Relaxed structures: LaPd5

In LaPd5, every Pd atom was replaced by Cu or Pt. Each began in the structure of LaPd5, and the atoms and the lattice relaxed within its symmetry.

LaCu5 (P6/mmm), held on the lattice of LaPd5, relaxed in PBEsol (Quantum ESPRESSO):
{"group": "P6/mmm", "cell": {"a": 5.301, "c": 4.43}, "sites": [["Cu", "2c", "1/3", "2/3", 0], ["Cu", "3g", 0, 0.5, 0.5], ["La", "1a", 0, 0, 0]]}
